Magnetic moments of La3Fe5ZrO14 (P321)

The starting structure is that of La3Ga5ZrO14 (P321), with Ga replaced by Fe.

VASP relaxed the atoms and the lattice in PBE+U, with PBE PAW potentials (O, Fe_pv, Zr_sv, La), a 520 eV cutoff, Gaussian smearing of 0.05 eV, U = 5.3 eV on Fe d and 3×3×4 k-points along the computed cell's own vectors. r2SCAN was run once at that geometry, with no U, from the same starting spins. The spins are collinear and spin–orbit coupling is left out, so no moment has an orbital part. An atom's moment is the part within a sphere round it, so the atoms' moments needn't add up to the cell's. In a test, such moments on V to Ni lay typically 0.2 to 0.4 μB from measured ordered moments. In a test, a search of spin orders like the one below ended with antiparallel spins for three in four known antiferromagnets, and with parallel ones for seven in eight ferromagnets.

Computing times, on virtual CPUs of a shared Intel Xeon server
Method | k-points | Work | Runs | Total CPU time
PBE+U (VASP) | 3×3×4 | 1 cell of 23 atoms, relaxed | 6 | 2.9 h
r2SCAN (VASP) | 3×3×4 | 1 cell of 23 atoms, fixed geometry | 1 | 60 min
A total includes any relaxation, mostly from another method's geometry, and further runs for band edges, spin states, other properties or references, whose cells and meshes can differ.

The PBE+U formation energy is against the pure elements, each relaxed by the same method but with no U on Fe. It includes the fitted corrections of Wang et al. (2021) that the Materials Project uses: −0.687 eV for each O and −2.256 eV for each Fe. In a test on known compounds, such values lay typically 0.05 eV per atom from measured enthalpies, and over 0.18 in one case of ten. It doesn't show whether the crystal is stable against other compounds.

Property | Method and value
Net spin moment of the 23-atom cell | PBE+U gives 5.00 μB, r2SCAN gives 5.00 μB
Formation energy | PBE+U gives −2.706 eV/atom
Volume | PBE+U gives 13.92 Å³ per atom

In PBE+U the state given has antiparallel spins that don't cancel, and a gap at the computed k-points. Its spins started with sizes of 5 μB on Fe. The crystal was first relaxed from a start with parallel spins, and two other patterns of signs were then tried at that geometry. The lower lay 100 meV per atom of Fe below the first state, so it was relaxed in its turn and is the one given. The first had parallel spins, with a net moment of 25.00 μB for this cell. An order that wasn't tried may lie lower. The relaxation kept the symmetry of the atoms and their starting spins. Any distortions of under 0.02 Å were then averaged out.

The crystal is trigonal (P321). Its 23-atom cell in JSON:
{"lattice_angstrom": [[8.3485, 0.0, 0.0], [-4.1743, 7.23, 0.0], [0.0, 0.0, 5.3028]], "species": ["O", "O", "O", "O", "O", "O", "O", "O", "O", "O", "O", "O", "O", "O", "Fe", "Fe", "Fe", "Fe", "Fe", "Zr", "La", "La", "La"], "fractional": [[0.1555, 0.2254, 0.2426], [0.7746, 0.9301, 0.2426], [0.2254, 0.1555, 0.7574], [0.0699, 0.8445, 0.2426], [0.9301, 0.7746, 0.7574], [0.8445, 0.0699, 0.7574], [0.3333, 0.6667, 0.1796], [0.6667, 0.3333, 0.8204], [0.4584, 0.1395, 0.3037], [0.8605, 0.3189, 0.3037], [0.1395, 0.4584, 0.6963], [0.6811, 0.5416, 0.3037], [0.3189, 0.8605, 0.6963], [0.5416, 0.6811, 0.6963], [0.3333, 0.6667, 0.5313], [0.6667, 0.3333, 0.4687], [0.2383, 0.0, 0.5], [0.0, 0.2383, 0.5], [0.7617, 0.7617, 0.5], [0.0, 0.0, 0.0], [0.5719, 0.0, 0.0], [0.0, 0.5719, 0.0], [0.4281, 0.4281, 0.0]]}

Spin moments in μB, in the same order of atoms:
PBE+U: 0.12 0.12 0.12 0.12 0.12 0.12 −0.15 −0.15 −0.01 −0.01 −0.01 −0.01 −0.01 −0.01 −4.14 −4.14 4.23 4.23 4.23 0.03 0.02 0.02 0.02
r2SCAN: 0.16 0.16 0.16 0.16 0.16 0.16 −0.20 −0.20 −0.01 −0.01 −0.01 −0.01 −0.01 −0.01 −3.88 −3.88 4.01 4.01 4.01 0.03 0.02 0.02 0.02